Crystal record: Ga2SeTe2 (Imm2)

The starting structure is a calculated one, made by putting other elements into a structure from the Materials Project or the Crystallography Open Database and relaxing it with the learned potential PET-OMat.

Method
VASP relaxed the cell in HSE06, with PBE PAW potentials (Ga_d, Se, Te_GW), a 450 eV cutoff, Gaussian smearing of 0.02 eV, 25% exact exchange screened at 0.2 1/Å, and energies, forces and stresses corrected to twice the k-points along each axis by r2SCAN's change. A copy was also relaxed with r2SCAN (VASP) and the machine-learned potential PET-OMAD-S+D3(BJ).

Computing times, on virtual CPUs of a shared AMD EPYC server
Method | k-points | One run
HSE06 (VASP) | 4×4×4 | not given
r2SCAN (VASP) | 6×6×6 | not given
GLLB-SC (GPAW) | 6×6×6 | 3.5 min on 2 CPUs
TASK (GPAW) | 6×6×6 | 7.9 min on 2 CPUs
M06 (VASP) | 3×3×3 | not given
PET-OMAD-S+D3(BJ) | n/a | under 1 s on 1 CPU
One run is the wall time to compute the 5-atom cell from scratch, at fixed geometry with those k-points, plus any analysis of its bands, orbitals and charges, which differs between methods. Semilocal runs correct the energies, forces and stresses of HSE06 (VASP) for a coarse k-mesh, and a single run's time leaves them out.

Spin-orbit coupling is left out of the properties listed below, though the crystal holds Te. The HSE06 k-mesh is coarse, which can put its gap about 0.05 eV off.

Structure
Orthorhombic, Imm2 (No. 44), with a = 4.148 Å, b = 12.205 Å, c = 5.993 Å
Ga 4d (0, 0.1550, 0.999)
Se 2a (0, 0, 0.233)
Te 4d (0, 0.3435, 0.218)

Stability
At 0 K, PBEsol in the program VASP finds no imaginary vibration at the zone centre.

Properties
Property | Method and value
Band gap (eV) | HSE06 gives 1.97, r2SCAN gives 1.48
Formation energy (eV/atom) | HSE06 gives −0.506, r2SCAN gives −0.492, PET-OMAD-S+D3(BJ) gives −0.314
Volume per atom (Å³) | HSE06 gives 30.34, r2SCAN gives 30.22, PET-OMAD-S+D3(BJ) gives 26.87
Bulk modulus (GPa) | PET-OMAD-S+D3(BJ) gives 36

In HSE06 the valence edge is mainly Se p and Te p. M06 typically makes a semiconductor's gap 0.5 eV too wide. The hybrid M06 in the program VASP disagrees on the band gap, giving 2.58 eV. Local-orbital PBEsol in the program GPAW disagrees on the band gap, giving 0.93 eV.

Experiment
A sample of this composition has been made, with a cell that fits F-43m (Abdul-Jabbar et al., 2015).